Relaxed structures: VZrS2Se2

Hydrostatic pressure was applied to VZrS2Se2. The atoms and the lattice relaxed at each pressure.

VZrS2Se2 (P-3m1), at 1 GPa, spin-polarized, relaxed in rev-vdW-DF2 (VASP):
{"group": "P-3m1", "cell": {"a": 3.508, "c": 11.577}, "sites": [["S", "2d", "1/3", "2/3", 0.3678], ["Se", "2d", "1/3", "2/3", 0.871], ["V", "1a", 0, 0, 0], ["Zr", "1b", 0, 0, 0.5]]}

VZrS2Se2 (P-3m1), at 2 GPa, spin-polarized, relaxed in rev-vdW-DF2 (VASP):
{"group": "P-3m1", "cell": {"a": 3.489, "c": 11.428}, "sites": [["S", "2d", "1/3", "2/3", 0.3655], ["Se", "2d", "1/3", "2/3", 0.8691], ["V", "1a", 0, 0, 0], ["Zr", "1b", 0, 0, 0.5]]}

VZrS2Se2 (P-3m1), at 3 GPa, spin-polarized, relaxed in rev-vdW-DF2 (VASP):
{"group": "P-3m1", "cell": {"a": 3.47, "c": 11.318}, "sites": [["S", "2d", "1/3", "2/3", 0.3636], ["Se", "2d", "1/3", "2/3", 0.8675], ["V", "1a", 0, 0, 0], ["Zr", "1b", 0, 0, 0.5]]}
